Relaxed structures: CoNi2CuAl4

A uniaxial stress strained CoNi2CuAl4 along [001]. Positive strain is tensile. Indices refer to the conventional cell of the ordered crystal (Pmmm). On the tetragonal axes of the simpler crystal in which Co and Ni aren't told apart, [001] is of the type <100>. The atoms and the rest of the lattice relaxed, so that the only stress is the imposed one.

CoNi2CuAl4 (Pmmm), -1.5% uniaxial strain along [001], relaxed in PBEsol (VASP):
{"group": "Pmmm", "cell": {"a": 2.878, "b": 5.696, "c": 5.779}, "sites": [["Al", "4v", 0.5, 0.2433, 0.2472], ["Co", "1c", 0, 0, 0.5], ["Cu", "1g", 0, 0.5, 0.5], ["Ni", "1a", 0, 0, 0], ["Ni", "1e", 0, 0.5, 0]]}

CoNi2CuAl4 (Pmmm), -0.75% uniaxial strain along [001], relaxed in PBEsol (VASP):
{"group": "Pmmm", "cell": {"a": 2.87, "b": 5.74, "c": 5.761}, "sites": [["Al", "4v", 0.5, 0.2431, 0.2472], ["Co", "1c", 0, 0, 0.5], ["Cu", "1g", 0, 0.5, 0.5], ["Ni", "1a", 0, 0, 0], ["Ni", "1e", 0, 0.5, 0]]}

CoNi2CuAl4 (Pmmm), +0.75% uniaxial strain along [001], relaxed in PBEsol (VASP):
{"group": "Pmmm", "cell": {"a": 2.855, "b": 5.726, "c": 5.826}, "sites": [["Al", "4v", 0.5, 0.2474, 0.2426], ["Co", "1e", 0, 0.5, 0], ["Cu", "1g", 0, 0.5, 0.5], ["Ni", "1a", 0, 0, 0], ["Ni", "1c", 0, 0, 0.5]]}

CoNi2CuAl4 (Pmmm), +1.5% uniaxial strain along [001], relaxed in PBEsol (VASP):
{"group": "Pmmm", "cell": {"a": 2.846, "b": 5.708, "c": 5.87}, "sites": [["Al", "4v", 0.5, 0.2475, 0.2424], ["Co", "1e", 0, 0.5, 0], ["Cu", "1g", 0, 0.5, 0.5], ["Ni", "1a", 0, 0, 0], ["Ni", "1c", 0, 0, 0.5]]}

CoNi2CuAl4 (Pmmm), +1.5% uniaxial strain along [001], other dimensions held, relaxed in PBEsol (VASP):
{"group": "Pmmm", "cell": {"a": 2.862, "b": 5.743, "c": 5.87}, "sites": [["Al", "4v", 0.5, 0.2473, 0.2423], ["Co", "1e", 0, 0.5, 0], ["Cu", "1g", 0, 0.5, 0.5], ["Ni", "1a", 0, 0, 0], ["Ni", "1c", 0, 0, 0.5]]}
